Relaxed structures: Y3ScSi6N8O6

A uniaxial stress strained Y3ScSi6N8O6 along [100]. Positive strain is tensile. Indices refer to the conventional cell of the ordered crystal (Cm). On the tetragonal axes of the simpler crystal in which Sc and Y aren't told apart, [100] is of the type <110>. The atoms and the rest of the lattice relaxed, so that the only stress is the imposed one.

Y3ScSi6N8O6 (Cm), -1% uniaxial strain along [100], relaxed in PBEsol (VASP):
{"group": "Cm", "cell": {"a": 10.521, "b": 10.735, "c": 4.854, "beta": 90.48}, "sites": [["N", "4b", 0.1302, 0.2105, 0.2163], ["N", "4b", 0.203, 0.3727, 0.7824], ["N", "4b", 0.2866, 0.1265, 0.7839], ["N", "4b", 0.3733, 0.2996, 0.2056], ["O", "2a", 0.0156, 0, 0.1978], ["O", "2a", 0.1287, 0.5, 0.2805], ["O", "2a", 0.3587, 0, 0.2856], ["O", "2a", 0.4949, 0, 0.8167], ["O", "4b", 0.0029, 0.1275, 0.7181], ["Sc", "2a", 0.1738, 0, 0.5164], ["Si", "2a", 0.144, 0.5, 0.9431], ["Si", "2a", 0.3471, 0, 0.9469], ["Si", "4b", 0.0054, 0.1434, 0.0562], ["Si", "4b", 0.2494, 0.2521, 0.9962], ["Y", "2a", 0.3345, 0.5, 0.502], ["Y", "4b", 0.0006, 0.3299, 0.4968]]}

Y3ScSi6N8O6 (Cm), -0.5% uniaxial strain along [100], relaxed in PBEsol (VASP):
{"group": "Cm", "cell": {"a": 10.574, "b": 10.722, "c": 4.848, "beta": 90.52}, "sites": [["N", "4b", 0.1302, 0.2102, 0.216], ["N", "4b", 0.2028, 0.3727, 0.7828], ["N", "4b", 0.2867, 0.1265, 0.7835], ["N", "4b", 0.3736, 0.299, 0.2051], ["O", "2a", 0.0149, 0, 0.1985], ["O", "2a", 0.1286, 0.5, 0.2811], ["O", "2a", 0.3591, 0, 0.2855], ["O", "2a", 0.495, 0, 0.8172], ["O", "4b", 0.0027, 0.1278, 0.718], ["Sc", "2a", 0.1742, 0, 0.5153], ["Si", "2a", 0.1438, 0.5, 0.9433], ["Si", "2a", 0.3475, 0, 0.9464], ["Si", "4b", 0.0052, 0.1436, 0.0564], ["Si", "4b", 0.2494, 0.2519, 0.9964], ["Y", "2a", 0.3344, 0.5, 0.5026], ["Y", "4b", 0.0008, 0.33, 0.4968]]}

Y3ScSi6N8O6 (Cm), +0.5% uniaxial strain along [100], relaxed in PBEsol (VASP):
{"group": "Cm", "cell": {"a": 10.68, "b": 10.697, "c": 4.838, "beta": 90.62}, "sites": [["N", "4b", 0.1302, 0.2092, 0.2156], ["N", "4b", 0.2026, 0.3727, 0.7839], ["N", "4b", 0.2869, 0.1263, 0.7824], ["N", "4b", 0.3741, 0.2979, 0.2041], ["O", "2a", 0.0131, 0, 0.1999], ["O", "2a", 0.1283, 0.5, 0.2823], ["O", "2a", 0.36, 0, 0.2852], ["O", "2a", 0.4951, 0, 0.8181], ["O", "4b", 0.0021, 0.1283, 0.7178], ["Sc", "2a", 0.1751, 0, 0.5125], ["Si", "2a", 0.1432, 0.5, 0.9438], ["Si", "2a", 0.3482, 0, 0.9452], ["Si", "4b", 0.0049, 0.1438, 0.0569], ["Si", "4b", 0.2493, 0.2514, 0.997], ["Y", "2a", 0.3342, 0.5, 0.5041], ["Y", "4b", 0.0012, 0.33, 0.4967]]}

Y3ScSi6N8O6 (Cm), +1% uniaxial strain along [100], relaxed in PBEsol (VASP):
{"group": "Cm", "cell": {"a": 10.733, "b": 10.684, "c": 4.833, "beta": 90.67}, "sites": [["N", "4b", 0.1303, 0.2088, 0.2152], ["N", "4b", 0.2024, 0.3727, 0.7844], ["N", "4b", 0.287, 0.1263, 0.7819], ["N", "4b", 0.3743, 0.2974, 0.2037], ["O", "2a", 0.0124, 0, 0.2007], ["O", "2a", 0.1281, 0.5, 0.2829], ["O", "2a", 0.3605, 0, 0.2851], ["O", "2a", 0.4952, 0, 0.8185], ["O", "4b", 0.0018, 0.1286, 0.7178], ["Sc", "2a", 0.1757, 0, 0.5112], ["Si", "2a", 0.143, 0.5, 0.944], ["Si", "2a", 0.3486, 0, 0.9447], ["Si", "4b", 0.0047, 0.144, 0.0571], ["Si", "4b", 0.2493, 0.2512, 0.9972], ["Y", "2a", 0.3342, 0.5, 0.5049], ["Y", "4b", 0.0014, 0.33, 0.4967]]}

Y3ScSi6N8O6 (Cm), +1% uniaxial strain along [100], other dimensions held, relaxed in PBEsol (VASP):
{"group": "Cm", "cell": {"a": 10.733, "b": 10.709, "c": 4.843, "beta": 90.58}, "sites": [["N", "4b", 0.1299, 0.2093, 0.2145], ["N", "4b", 0.2026, 0.3728, 0.7845], ["N", "4b", 0.2869, 0.1262, 0.7829], ["N", "4b", 0.3742, 0.2977, 0.2035], ["O", "2a", 0.0129, 0, 0.2002], ["O", "2a", 0.1281, 0.5, 0.2822], ["O", "2a", 0.3602, 0, 0.2849], ["O", "2a", 0.4952, 0, 0.8182], ["O", "4b", 0.002, 0.1285, 0.7181], ["Sc", "2a", 0.1757, 0, 0.5128], ["Si", "2a", 0.143, 0.5, 0.9438], ["Si", "2a", 0.3486, 0, 0.9451], ["Si", "4b", 0.0047, 0.1438, 0.0571], ["Si", "4b", 0.2493, 0.2514, 0.9971], ["Y", "2a", 0.3342, 0.5, 0.5048], ["Y", "4b", 0.0015, 0.3299, 0.4963]]}
